Relaxed structures: LaRhAs

Biaxial strain was applied to LaRhAs in the (001) plane. Positive strain is tensile. The atoms and the rest of the lattice relaxed, so that the only stress is the imposed one.

LaRhAs (I41md), relaxed in SOGGA (VASP):
{"group": "I4_1md", "cell": {"a": 4.141, "c": 14.792}, "sites": [["As", "4a", 0, 0, 0.1692], ["La", "4a", 0, 0, 0.7504], ["Rh", "4a", 0, 0, 0.3339]]}

LaRhAs (I41md), relaxed in rVV10 (VASP):
{"group": "I4_1md", "cell": {"a": 4.239, "c": 15.307}, "sites": [["As", "4a", 0, 0, 0.1694], ["La", "4a", 0, 0, 0.7509], ["Rh", "4a", 0, 0, 0.3332]]}

LaRhAs (I41md), relaxed in r2SCAN+SOC (our DFT code):
{"group": "I4_1md", "cell": {"a": 4.206, "c": 14.944}, "sites": [["As", "4a", 0, 0, 0.1691], ["La", "4a", 0, 0, 0.75], ["Rh", "4a", 0, 0, 0.3344]]}

LaRhAs (I41md), relaxed in HSE06 (our DFT code):
{"group": "I4_1md", "cell": {"a": 4.175, "c": 14.983}, "sites": [["As", "4a", 0, 0, 0.1694], ["La", "4a", 0, 0, 0.7503], ["Rh", "4a", 0, 0, 0.3338]]}

LaRhAs (I41md), -0.75% biaxial strain in the (001) plane, relaxed in r2SCAN (our DFT code):
{"group": "I4_1md", "cell": {"a": 4.176, "c": 15.068}, "sites": [["As", "4a", 0, 0, 0.1692], ["La", "4a", 0, 0, 0.7509], ["Rh", "4a", 0, 0, 0.3333]]}

LaRhAs (I41md), -0.75% biaxial strain in the (001) plane, relaxed in PBEsol (our DFT code):
{"group": "I4_1md", "cell": {"a": 4.127, "c": 14.963}, "sites": [["As", "4a", 0, 0, 0.1693], ["La", "4a", 0, 0, 0.7513], ["Rh", "4a", 0, 0, 0.3329]]}

LaRhAs (I41md), -0.75% biaxial strain in the (001) plane, relaxed in SOGGA (VASP):
{"group": "I4_1md", "cell": {"a": 4.11, "c": 14.92}, "sites": [["As", "4a", 0, 0, 0.1693], ["La", "4a", 0, 0, 0.7513], ["Rh", "4a", 0, 0, 0.3329]]}

LaRhAs (I41md), -0.75% biaxial strain in the (001) plane, relaxed in rVV10 (VASP):
{"group": "I4_1md", "cell": {"a": 4.209, "c": 15.435}, "sites": [["As", "4a", 0, 0, 0.1695], ["La", "4a", 0, 0, 0.7518], ["Rh", "4a", 0, 0, 0.3322]]}

LaRhAs (I41md), -0.75% biaxial strain in the (001) plane, relaxed in r2SCAN+SOC (our DFT code):
{"group": "I4_1md", "cell": {"a": 4.174, "c": 15.075}, "sites": [["As", "4a", 0, 0, 0.1693], ["La", "4a", 0, 0, 0.7509], ["Rh", "4a", 0, 0, 0.3333]]}

LaRhAs (I41md), -0.75% biaxial strain in the (001) plane, relaxed in HSE06 (our DFT code):
{"group": "I4_1md", "cell": {"a": 4.143, "c": 15.113}, "sites": [["As", "4a", 0, 0, 0.1694], ["La", "4a", 0, 0, 0.7514], ["Rh", "4a", 0, 0, 0.3326]]}

LaRhAs (I41md), -1.5% biaxial strain in the (001) plane, relaxed in r2SCAN (our DFT code):
{"group": "I4_1md", "cell": {"a": 4.144, "c": 15.207}, "sites": [["As", "4a", 0, 0, 0.1693], ["La", "4a", 0, 0, 0.7521], ["Rh", "4a", 0, 0, 0.3321]]}

LaRhAs (I41md), -1.5% biaxial strain in the (001) plane, relaxed in PBEsol (our DFT code):
{"group": "I4_1md", "cell": {"a": 4.096, "c": 15.101}, "sites": [["As", "4a", 0, 0, 0.1693], ["La", "4a", 0, 0, 0.7525], ["Rh", "4a", 0, 0, 0.3317]]}

LaRhAs (I41md), -1.5% biaxial strain in the (001) plane, relaxed in SOGGA (VASP):
{"group": "I4_1md", "cell": {"a": 4.079, "c": 15.058}, "sites": [["As", "4a", 0, 0, 0.1694], ["La", "4a", 0, 0, 0.7525], ["Rh", "4a", 0, 0, 0.3317]]}

LaRhAs (I41md), -1.5% biaxial strain in the (001) plane, relaxed in rVV10 (VASP):
{"group": "I4_1md", "cell": {"a": 4.177, "c": 15.58}, "sites": [["As", "4a", 0, 0, 0.1696], ["La", "4a", 0, 0, 0.753], ["Rh", "4a", 0, 0, 0.331]]}

LaRhAs (I41md), -1.5% biaxial strain in the (001) plane, relaxed in r2SCAN+SOC (our DFT code):
{"group": "I4_1md", "cell": {"a": 4.143, "c": 15.213}, "sites": [["As", "4a", 0, 0, 0.1694], ["La", "4a", 0, 0, 0.752], ["Rh", "4a", 0, 0, 0.3321]]}

LaRhAs (I41md), -1.5% biaxial strain in the (001) plane, relaxed in HSE06 (our DFT code):
{"group": "I4_1md", "cell": {"a": 4.112, "c": 15.248}, "sites": [["As", "4a", 0, 0, 0.1695], ["La", "4a", 0, 0, 0.7527], ["Rh", "4a", 0, 0, 0.3314]]}

LaRhAs (I41md), -2.25% biaxial strain in the (001) plane, relaxed in r2SCAN (our DFT code):
{"group": "I4_1md", "cell": {"a": 4.113, "c": 15.352}, "sites": [["As", "4a", 0, 0, 0.1694], ["La", "4a", 0, 0, 0.7533], ["Rh", "4a", 0, 0, 0.3308]]}

LaRhAs (I41md), -2.25% biaxial strain in the (001) plane, relaxed in PBEsol (our DFT code):
{"group": "I4_1md", "cell": {"a": 4.065, "c": 15.244}, "sites": [["As", "4a", 0, 0, 0.1693], ["La", "4a", 0, 0, 0.7538], ["Rh", "4a", 0, 0, 0.3304]]}

LaRhAs (I41md), -2.25% biaxial strain in the (001) plane, relaxed in SOGGA (VASP):
{"group": "I4_1md", "cell": {"a": 4.048, "c": 15.197}, "sites": [["As", "4a", 0, 0, 0.1694], ["La", "4a", 0, 0, 0.7537], ["Rh", "4a", 0, 0, 0.3304]]}

LaRhAs (I41md), -2.25% biaxial strain in the (001) plane, relaxed in rVV10 (VASP):
{"group": "I4_1md", "cell": {"a": 4.145, "c": 15.718}, "sites": [["As", "4a", 0, 0, 0.1696], ["La", "4a", 0, 0, 0.7541], ["Rh", "4a", 0, 0, 0.3299]]}

LaRhAs (I41md), -2.25% biaxial strain in the (001) plane, relaxed in r2SCAN+SOC (our DFT code):
{"group": "I4_1md", "cell": {"a": 4.111, "c": 15.357}, "sites": [["As", "4a", 0, 0, 0.1694], ["La", "4a", 0, 0, 0.7533], ["Rh", "4a", 0, 0, 0.3308]]}

LaRhAs (I41md), -2.25% biaxial strain in the (001) plane, relaxed in HSE06 (our DFT code):
{"group": "I4_1md", "cell": {"a": 4.081, "c": 15.377}, "sites": [["As", "4a", 0, 0, 0.1695], ["La", "4a", 0, 0, 0.7538], ["Rh", "4a", 0, 0, 0.3302]]}

LaRhAs (I41md), -2.25% biaxial strain in the (001) plane, other dimensions held, relaxed in r2SCAN (our DFT code):
{"group": "I4_1md", "cell": {"a": 4.113, "c": 14.94}, "sites": [["As", "4a", 0, 0, 0.1693], ["La", "4a", 0, 0, 0.7514], ["Rh", "4a", 0, 0, 0.3328]]}

LaRhAs (I41md), -2.25% biaxial strain in the (001) plane, other dimensions held, relaxed in PBEsol (our DFT code):
{"group": "I4_1md", "cell": {"a": 4.065, "c": 14.832}, "sites": [["As", "4a", 0, 0, 0.1693], ["La", "4a", 0, 0, 0.7518], ["Rh", "4a", 0, 0, 0.3324]]}

LaRhAs (I41md), -2.25% biaxial strain in the (001) plane, other dimensions held, relaxed in SOGGA (VASP):
{"group": "I4_1md", "cell": {"a": 4.048, "c": 14.791}, "sites": [["As", "4a", 0, 0, 0.1694], ["La", "4a", 0, 0, 0.7517], ["Rh", "4a", 0, 0, 0.3324]]}

LaRhAs (I41md), -2.25% biaxial strain in the (001) plane, other dimensions held, relaxed in rVV10 (VASP):
{"group": "I4_1md", "cell": {"a": 4.145, "c": 15.299}, "sites": [["As", "4a", 0, 0, 0.1695], ["La", "4a", 0, 0, 0.7522], ["Rh", "4a", 0, 0, 0.3318]]}

LaRhAs (I41md), -2.25% biaxial strain in the (001) plane, other dimensions held, relaxed in r2SCAN+SOC (our DFT code):
{"group": "I4_1md", "cell": {"a": 4.111, "c": 14.946}, "sites": [["As", "4a", 0, 0, 0.1693], ["La", "4a", 0, 0, 0.7514], ["Rh", "4a", 0, 0, 0.3328]]}

LaRhAs (I41md), -2.25% biaxial strain in the (001) plane, other dimensions held, relaxed in HSE06 (our DFT code):
{"group": "I4_1md", "cell": {"a": 4.081, "c": 14.983}, "sites": [["As", "4a", 0, 0, 0.1695], ["La", "4a", 0, 0, 0.7519], ["Rh", "4a", 0, 0, 0.3322]]}
